Relaxed structures: AgTe2S

In AgTe2S, every Ag atom was replaced by Li, Cu or Au. Each began in the structure of AgTe2S, and the atoms and the lattice relaxed within its symmetry.

AgTe2S (Cm), relaxed in PBEsol (our DFT code):
{"group": "Cm", "cell": {"a": 7.788, "b": 3.875, "c": 6.994, "beta": 110.15}, "sites": [["Ag", "2a", 0.0021, 0, 0.0034], ["S", "2a", 0.1547, 0.5, 0.2219], ["Te", "2a", 0.2665, 0, 0.7722], ["Te", "2a", 0.4939, 0, 0.4713]]}

AgTe2S (Cm), relaxed in vdW-DF3-opt2 (Quantum ESPRESSO):
{"group": "Cm", "cell": {"a": 7.811, "b": 3.937, "c": 7.055, "beta": 109.71}, "sites": [["Ag", "2a", 0.4969, 0.5, 0.0086], ["S", "2a", 0.1591, 0.5, 0.2191], ["Te", "2a", 0.2667, 0, 0.7692], ["Te", "2a", 0.4945, 0, 0.4719]]}

AgTe2S (Cm), relaxed in rVV10 (VASP):
{"group": "Cm", "cell": {"a": 8.031, "b": 3.998, "c": 7.241, "beta": 110.1}, "sites": [["Ag", "2a", 0.4995, 0.5, 0.0035], ["S", "2a", 0.151, 0.5, 0.2229], ["Te", "2a", 0.0012, 0.5, 0.4706], ["Te", "2a", 0.2655, 0, 0.7719]]}

AgTe2S (Cm), relaxed in r2SCAN+SOC (our DFT code):
{"group": "Cm", "cell": {"a": 8.153, "b": 3.898, "c": 7.194, "beta": 109.77}, "sites": [["Ag", "2a", 0.4926, 0.5, 0.0013], ["S", "2a", 0.1434, 0.5, 0.2182], ["Te", "2a", 0.0159, 0.5, 0.4743], ["Te", "2a", 0.2652, 0, 0.775]]}

AgTe2S (Cm), relaxed in HSE06 (our DFT code):
{"group": "Cm", "cell": {"a": 8.267, "b": 3.854, "c": 7.204, "beta": 110.68}, "sites": [["Ag", "2a", 0.0015, 0, 0.993], ["S", "2a", 0.1427, 0.5, 0.2282], ["Te", "2a", 0.0173, 0.5, 0.4755], ["Te", "2a", 0.2558, 0, 0.772]]}

AgTe2S (Cm), relaxed in HISS (our DFT code):
{"group": "Cm", "cell": {"a": 8.352, "b": 3.829, "c": 7.218, "beta": 110.89}, "sites": [["Ag", "2a", 0.0034, 0, 0.99], ["S", "2a", 0.1419, 0.5, 0.231], ["Te", "2a", 0.0213, 0.5, 0.476], ["Te", "2a", 0.2507, 0, 0.7718]]}

LiTe2S (Cm), unstable to distortion according to a learned potential, relaxed in PBEsol (our DFT code):
{"group": "Cm", "cell": {"a": 7.887, "b": 3.773, "c": 6.934, "beta": 109.13}, "sites": [["Li", "2a", 0.0267, 0, 0.0155], ["S", "2a", 0.1489, 0.5, 0.2212], ["Te", "2a", 0.2488, 0, 0.7656], ["Te", "2a", 0.4929, 0, 0.4666]]}

LiTe2S (Cm), unstable to distortion according to a learned potential, relaxed in rVV10 (VASP):
{"group": "Cm", "cell": {"a": 8.229, "b": 3.885, "c": 7.109, "beta": 110.49}, "sites": [["Li", "2a", 0.0361, 0, 0.0141], ["S", "2a", 0.1339, 0.5, 0.215], ["Te", "2a", 0.2506, 0, 0.7734], ["Te", "2a", 0.4967, 0, 0.4662]]}

LiTe2S (Cm), unstable to distortion according to a learned potential, relaxed in r2SCAN+SOC (our DFT code):
{"group": "Cm", "cell": {"a": 8.383, "b": 3.791, "c": 7.123, "beta": 109.63}, "sites": [["Li", "2a", 0.028, 0, 0.0106], ["S", "2a", 0.1369, 0.5, 0.2192], ["Te", "2a", 0.0102, 0.5, 0.4687], ["Te", "2a", 0.2421, 0, 0.7702]]}

LiTe2S (Cm), unstable to distortion according to a learned potential, relaxed in HSE06 (our DFT code):
{"group": "Cm", "cell": {"a": 8.402, "b": 3.74, "c": 7.072, "beta": 109.66}, "sites": [["Li", "2a", 0.0295, 0, 0.0116], ["S", "2a", 0.138, 0.5, 0.2217], ["Te", "2a", 0.0103, 0.5, 0.4696], ["Te", "2a", 0.2393, 0, 0.7659]]}

LiTe2S (Cm), unstable to distortion according to a learned potential, relaxed in HISS (our DFT code):
{"group": "Cm", "cell": {"a": 8.52, "b": 3.716, "c": 7.076, "beta": 109.63}, "sites": [["Li", "2a", 0.0293, 0, 0.0127], ["S", "2a", 0.1387, 0.5, 0.2228], ["Te", "2a", 0.0147, 0.5, 0.4693], ["Te", "2a", 0.2345, 0, 0.7641]]}

CuTe2S (Cm), unstable to distortion according to a learned potential, relaxed in PBEsol (our DFT code):
{"group": "Cm", "cell": {"a": 7.62, "b": 3.629, "c": 6.934, "beta": 108.78}, "sites": [["Cu", "2a", 0.0122, 0, 0.0017], ["S", "2a", 0.1317, 0.5, 0.194], ["Te", "2a", 0.2807, 0, 0.7991], ["Te", "2a", 0.4926, 0, 0.474]]}

CuTe2S (Cm), unstable to distortion according to a learned potential, relaxed in rVV10 (VASP):
{"group": "Cm", "cell": {"a": 8.058, "b": 3.704, "c": 7.162, "beta": 108.7}, "sites": [["Cu", "2a", 0.4967, 0.5, 0.0127], ["S", "2a", 0.1288, 0.5, 0.1896], ["Te", "2a", 0.2937, 0, 0.7937], ["Te", "2a", 0.498, 0, 0.4728]]}

CuTe2S (Cm), unstable to distortion according to a learned potential, relaxed in r2SCAN+SOC (our DFT code):
{"group": "Cm", "cell": {"a": 8.061, "b": 3.647, "c": 7.113, "beta": 108.97}, "sites": [["Cu", "2a", 0.4903, 0.5, 0.0133], ["S", "2a", 0.1235, 0.5, 0.1878], ["Te", "2a", 0.0093, 0.5, 0.4735], ["Te", "2a", 0.2941, 0, 0.7942]]}

CuTe2S (Cm), unstable to distortion according to a learned potential, relaxed in HSE06 (our DFT code):
{"group": "Cm", "cell": {"a": 8.192, "b": 3.678, "c": 7.015, "beta": 111.09}, "sites": [["Cu", "2a", 0.4929, 0.5, 0.0109], ["S", "2a", 0.1256, 0.5, 0.1957], ["Te", "2a", 0.0171, 0.5, 0.4737], ["Te", "2a", 0.2816, 0, 0.7885]]}

CuTe2S (Cm), unstable to distortion according to a learned potential, relaxed in HISS (our DFT code):
{"group": "Cm", "cell": {"a": 8.328, "b": 3.677, "c": 7.049, "beta": 112.22}, "sites": [["Cu", "2a", 0.4893, 0.5, 0.0139], ["S", "2a", 0.123, 0.5, 0.1965], ["Te", "2a", 0.0244, 0.5, 0.4728], ["Te", "2a", 0.2805, 0, 0.7855]]}

AuTe2S (Cm), relaxed in PBEsol (our DFT code):
{"group": "Cm", "cell": {"a": 7.831, "b": 3.812, "c": 7.087, "beta": 109.7}, "sites": [["Au", "2a", 0.4907, 0.5, 0.0103], ["S", "2a", 0.1492, 0.5, 0.2093], ["Te", "2a", 0.283, 0, 0.7742], ["Te", "2a", 0.4943, 0, 0.475]]}

AuTe2S (Cm), relaxed in vdW-DF3-opt2 (Quantum ESPRESSO):
{"group": "Cm", "cell": {"a": 7.888, "b": 3.878, "c": 7.12, "beta": 109.91}, "sites": [["Au", "2a", 0.4907, 0.5, 0.0114], ["S", "2a", 0.1526, 0.5, 0.21], ["Te", "2a", 0.2806, 0, 0.772], ["Te", "2a", 0.4932, 0, 0.4754]]}

AuTe2S (Cm), relaxed in rVV10 (VASP):
{"group": "Cm", "cell": {"a": 8.135, "b": 3.895, "c": 7.357, "beta": 109.47}, "sites": [["Au", "2a", 0.486, 0.5, 0.0109], ["S", "2a", 0.1432, 0.5, 0.21], ["Te", "2a", 0.2885, 0, 0.7736], ["Te", "2a", 0.4995, 0, 0.4743]]}

AuTe2S (Cm), relaxed in r2SCAN+SOC (our DFT code):
{"group": "Cm", "cell": {"a": 8.283, "b": 3.789, "c": 7.351, "beta": 109.55}, "sites": [["Au", "2a", 0.4791, 0.5, 0.012], ["S", "2a", 0.1315, 0.5, 0.2055], ["Te", "2a", 0.0109, 0.5, 0.4752], ["Te", "2a", 0.2957, 0, 0.7762]]}

AuTe2S (Cm), relaxed in HSE06 (our DFT code):
{"group": "Cm", "cell": {"a": 8.564, "b": 3.792, "c": 7.388, "beta": 112.18}, "sites": [["Au", "2a", 0.4739, 0.5, 0.0128], ["S", "2a", 0.1283, 0.5, 0.2112], ["Te", "2a", 0.0265, 0.5, 0.475], ["Te", "2a", 0.2885, 0, 0.7698]]}

AuTe2S (Cm), relaxed in HISS (our DFT code):
{"group": "Cm", "cell": {"a": 8.602, "b": 3.781, "c": 7.368, "beta": 112.48}, "sites": [["Au", "2a", 0.4736, 0.5, 0.0125], ["S", "2a", 0.1275, 0.5, 0.211], ["Te", "2a", 0.0296, 0.5, 0.4738], ["Te", "2a", 0.2865, 0, 0.7714]]}

CuTe2S (Cm), held on the lattice of AgTe2S, relaxed in r2SCAN (our DFT code):
{"group": "Cm", "cell": {"a": 8.161, "b": 3.888, "c": 7.189, "beta": 109.73}, "sites": [["Cu", "2a", 0.4867, 0.5, 0.015], ["S", "2a", 0.1119, 0.5, 0.1805], ["Te", "2a", 0.0254, 0.5, 0.4782], ["Te", "2a", 0.2933, 0, 0.7952]]}

CuTe2S (Cm), held on the lattice of AgTe2S, relaxed in PBEsol (our DFT code):
{"group": "Cm", "cell": {"a": 7.789, "b": 3.875, "c": 6.994, "beta": 110.15}, "sites": [["Cu", "2a", 0.0108, 0, 0.0057], ["S", "2a", 0.1195, 0.5, 0.1859], ["Te", "2a", 0.0043, 0.5, 0.4774], ["Te", "2a", 0.2826, 0, 0.7999]]}

CuTe2S (Cm), held on the lattice of AgTe2S, relaxed in rVV10 (VASP):
{"group": "Cm", "cell": {"a": 8.031, "b": 3.998, "c": 7.241, "beta": 110.1}, "sites": [["Cu", "2a", 0.499, 0.5, 0.0151], ["S", "2a", 0.1188, 0.5, 0.1842], ["Te", "2a", 0.01, 0.5, 0.4757], ["Te", "2a", 0.2895, 0, 0.7939]]}

CuTe2S (Cm), held on the lattice of AgTe2S, relaxed in r2SCAN+SOC (our DFT code):
{"group": "Cm", "cell": {"a": 8.156, "b": 3.898, "c": 7.194, "beta": 109.78}, "sites": [["Cu", "2a", 0.4875, 0.5, 0.0152], ["S", "2a", 0.1114, 0.5, 0.1798], ["Te", "2a", 0.0245, 0.5, 0.4775], ["Te", "2a", 0.2938, 0, 0.7963]]}

CuTe2S (Cm), held on the lattice of AgTe2S, relaxed in HSE06 (our DFT code):
{"group": "Cm", "cell": {"a": 8.272, "b": 3.856, "c": 7.203, "beta": 110.74}, "sites": [["Cu", "2a", 0.4829, 0.5, 0.0178], ["S", "2a", 0.1116, 0.5, 0.1842], ["Te", "2a", 0.0349, 0.5, 0.4788], ["Te", "2a", 0.2878, 0, 0.7879]]}

CuTe2S (Cm), held on the lattice of AgTe2S, relaxed in HISS (our DFT code):
{"group": "Cm", "cell": {"a": 8.347, "b": 3.828, "c": 7.22, "beta": 110.89}, "sites": [["Cu", "2a", 0.481, 0.5, 0.02], ["S", "2a", 0.1103, 0.5, 0.1852], ["Te", "2a", 0.0422, 0.5, 0.4798], ["Te", "2a", 0.2838, 0, 0.7838]]}
